Relaxed structures: Ta3W2Mo2P7

One point defect at a time was put into Ta3W2Mo2P7: P vacancy (site 1 of 7); B interstitial. The perfect cell has 42 atoms. Its lattice was held, and the atoms relaxed.

Ta3W2Mo2P7 (P3m1), relaxed in r2SCAN:
{"group": "P3m1", "cell": {"a": 3.268, "c": 22.7}, "sites": [["Mo", "1a", 0, 0, 0.1375], ["Mo", "1a", 0, 0, 0.9986], ["P", "1c", "2/3", "1/3", 0.0683], ["P", "1c", "2/3", "1/3", 0.2073], ["P", "1c", "2/3", "1/3", 0.3549], ["P", "1c", "2/3", "1/3", 0.5023], ["P", "1c", "2/3", "1/3", 0.6498], ["P", "1c", "2/3", "1/3", 0.7891], ["P", "1c", "2/3", "1/3", 0.9285], ["Ta", "1a", 0, 0, 0.281], ["Ta", "1a", 0, 0, 0.4285], ["Ta", "1a", 0, 0, 0.5759], ["W", "1a", 0, 0, 0.7194], ["W", "1a", 0, 0, 0.8588]]}

Ta3W2Mo2P7 (P3m1), relaxed in PBEsol:
{"group": "P3m1", "cell": {"a": 3.239, "c": 22.679}, "sites": [["Mo", "1a", 0, 0, 0.1374], ["Mo", "1a", 0, 0, 0.9987], ["P", "1c", "2/3", "1/3", 0.0682], ["P", "1c", "2/3", "1/3", 0.207], ["P", "1c", "2/3", "1/3", 0.3546], ["P", "1c", "2/3", "1/3", 0.5022], ["P", "1c", "2/3", "1/3", 0.6497], ["P", "1c", "2/3", "1/3", 0.7894], ["P", "1c", "2/3", "1/3", 0.9289], ["Ta", "1a", 0, 0, 0.2808], ["Ta", "1a", 0, 0, 0.4284], ["Ta", "1a", 0, 0, 0.5759], ["W", "1a", 0, 0, 0.7196], ["W", "1a", 0, 0, 0.8592]]}

Ta3W2Mo2P7 (P3m1), relaxed in r2SCAN+SOC:
{"group": "P3m1", "cell": {"a": 3.268, "c": 22.695}, "sites": [["Mo", "1a", 0, 0, 0.0014], ["Mo", "1a", 0, 0, 0.8624], ["P", "1c", "2/3", "1/3", 0.0715], ["P", "1c", "2/3", "1/3", 0.211], ["P", "1c", "2/3", "1/3", 0.3503], ["P", "1c", "2/3", "1/3", 0.4977], ["P", "1c", "2/3", "1/3", 0.6451], ["P", "1c", "2/3", "1/3", 0.7926], ["P", "1c", "2/3", "1/3", 0.9317], ["Ta", "1a", 0, 0, 0.4241], ["Ta", "1a", 0, 0, 0.5715], ["Ta", "1a", 0, 0, 0.7189], ["W", "1a", 0, 0, 0.1412], ["W", "1a", 0, 0, 0.2806]]}

A neutral P vacancy (site 1 of 7) in Ta3W2Mo2P7 (P3m1), 42-atom cell, relaxed in r2SCAN:
{"group": "P31m", "cell": {"a": 5.66, "c": 22.7}, "sites": [["Mo", "3c", 0, 0.6596, 0.0012], ["Mo", "3c", 0, 0.6706, 0.863], ["P", "1a", 0, 0, 0.2057], ["P", "1a", 0, 0, 0.3497], ["P", "1a", 0, 0, 0.4976], ["P", "1a", 0, 0, 0.6454], ["P", "1a", 0, 0, 0.7937], ["P", "1a", 0, 0, 0.9376], ["P", "2b", "1/3", "2/3", 0.0711], ["P", "2b", "1/3", "2/3", 0.2102], ["P", "2b", "1/3", "2/3", 0.3495], ["P", "2b", "1/3", "2/3", 0.4975], ["P", "2b", "1/3", "2/3", 0.6454], ["P", "2b", "1/3", "2/3", 0.7936], ["P", "2b", "1/3", "2/3", 0.9324], ["Ta", "3c", 0, 0.6663, 0.4238], ["Ta", "3c", 0, 0.6665, 0.7193], ["Ta", "3c", 0, 0.6665, 0.5715], ["W", "3c", 0, 0.6616, 0.1413], ["W", "3c", 0, 0.6715, 0.2799]]}

A neutral P vacancy (site 1 of 7) in Ta3W2Mo2P7 (P3m1), 42-atom cell, relaxed in PBEsol:
{"group": "P31m", "cell": {"a": 5.611, "c": 22.679}, "sites": [["Mo", "3c", 0, 0.6625, 0.0013], ["Mo", "3c", 0, 0.6702, 0.8631], ["P", "1a", 0, 0, 0.2064], ["P", "1a", 0, 0, 0.3499], ["P", "1a", 0, 0, 0.4977], ["P", "1a", 0, 0, 0.6456], ["P", "1a", 0, 0, 0.7938], ["P", "1a", 0, 0, 0.9368], ["P", "2b", "1/3", "2/3", 0.0707], ["P", "2b", "1/3", "2/3", 0.2096], ["P", "2b", "1/3", "2/3", 0.3497], ["P", "2b", "1/3", "2/3", 0.4976], ["P", "2b", "1/3", "2/3", 0.6456], ["P", "2b", "1/3", "2/3", 0.7938], ["P", "2b", "1/3", "2/3", 0.9327], ["Ta", "3c", 0, 0.6663, 0.4238], ["Ta", "3c", 0, 0.6664, 0.7195], ["Ta", "3c", 0, 0.6665, 0.5716], ["W", "3c", 0, 0.6648, 0.1408], ["W", "3c", 0, 0.6706, 0.2797]]}

A neutral P vacancy (site 1 of 7) in Ta3W2Mo2P7 (P3m1), 42-atom cell, relaxed in r2SCAN+SOC:
{"group": "P31m", "cell": {"a": 5.659, "c": 22.695}, "sites": [["Mo", "3c", 0, 0.3294, 0.1371], ["Mo", "3c", 0, 0.3403, 0.9988], ["P", "1a", 0, 0, 0.0624], ["P", "1a", 0, 0, 0.2063], ["P", "1a", 0, 0, 0.3547], ["P", "1a", 0, 0, 0.5024], ["P", "1a", 0, 0, 0.6502], ["P", "1a", 0, 0, 0.7942], ["P", "2b", "1/3", "2/3", 0.0676], ["P", "2b", "1/3", "2/3", 0.2065], ["P", "2b", "1/3", "2/3", 0.3546], ["P", "2b", "1/3", "2/3", 0.5025], ["P", "2b", "1/3", "2/3", 0.6504], ["P", "2b", "1/3", "2/3", 0.7898], ["P", "2b", "1/3", "2/3", 0.9289], ["Ta", "3c", 0, 0.3335, 0.4285], ["Ta", "3c", 0, 0.3335, 0.2807], ["Ta", "3c", 0, 0.3337, 0.5762], ["W", "3c", 0, 0.3285, 0.7201], ["W", "3c", 0, 0.3384, 0.8586]]}

A neutral B interstitial in Ta3W2Mo2P7 (P3m1), 42-atom cell, relaxed in r2SCAN:
{"group": "P31m", "cell": {"a": 5.66, "c": 22.7}, "sites": [["B", "1a", 0, 0, 0.6467], ["Mo", "3c", 0, 0.3332, 0.0024], ["Mo", "3c", 0, 0.3336, 0.8634], ["P", "3c", 0, 0.6477, 0.6459], ["P", "3c", 0, 0.6666, 0.4976], ["P", "3c", 0, 0.6666, 0.7941], ["P", "3c", 0, 0.6666, 0.0725], ["P", "3c", 0, 0.6666, 0.2117], ["P", "3c", 0, 0.6668, 0.3509], ["P", "3c", 0, 0.6669, 0.9329], ["Ta", "3c", 0, 0.3301, 0.72], ["Ta", "3c", 0, 0.331, 0.5722], ["Ta", "3c", 0, 0.3338, 0.4248], ["W", "3c", 0, 0.3333, 0.2813], ["W", "3c", 0, 0.3334, 0.1421]]}

A neutral B interstitial in Ta3W2Mo2P7 (P3m1), 42-atom cell, relaxed in PBEsol:
{"group": "P31m", "cell": {"a": 5.611, "c": 22.679}, "sites": [["B", "1a", 0, 0, 0.6467], ["Mo", "3c", 0, 0.3332, 0.0023], ["Mo", "3c", 0, 0.3335, 0.8636], ["P", "3c", 0, 0.6459, 0.6462], ["P", "3c", 0, 0.6662, 0.7945], ["P", "3c", 0, 0.6662, 0.4976], ["P", "3c", 0, 0.6666, 0.072], ["P", "3c", 0, 0.6667, 0.2115], ["P", "3c", 0, 0.6668, 0.351], ["P", "3c", 0, 0.6668, 0.933], ["Ta", "3c", 0, 0.3294, 0.7203], ["Ta", "3c", 0, 0.3301, 0.5722], ["Ta", "3c", 0, 0.3337, 0.4247], ["W", "3c", 0, 0.3333, 0.2812], ["W", "3c", 0, 0.3334, 0.1418]]}

A neutral B interstitial in Ta3W2Mo2P7 (P3m1), 42-atom cell, relaxed in r2SCAN+SOC:
{"group": "P31m", "cell": {"a": 5.659, "c": 22.695}, "sites": [["B", "1a", 0, 0, 0.3534], ["Mo", "3c", 0, 0.6664, 0.1366], ["Mo", "3c", 0, 0.6668, 0.9975], ["P", "3c", 0, 0.3331, 0.0671], ["P", "3c", 0, 0.3332, 0.649], ["P", "3c", 0, 0.3334, 0.9275], ["P", "3c", 0, 0.3334, 0.7882], ["P", "3c", 0, 0.3334, 0.2059], ["P", "3c", 0, 0.3334, 0.5024], ["P", "3c", 0, 0.3524, 0.3541], ["Ta", "3c", 0, 0.6663, 0.5752], ["Ta", "3c", 0, 0.6691, 0.4279], ["Ta", "3c", 0, 0.6699, 0.2801], ["W", "3c", 0, 0.6666, 0.8579], ["W", "3c", 0, 0.6667, 0.7186]]}
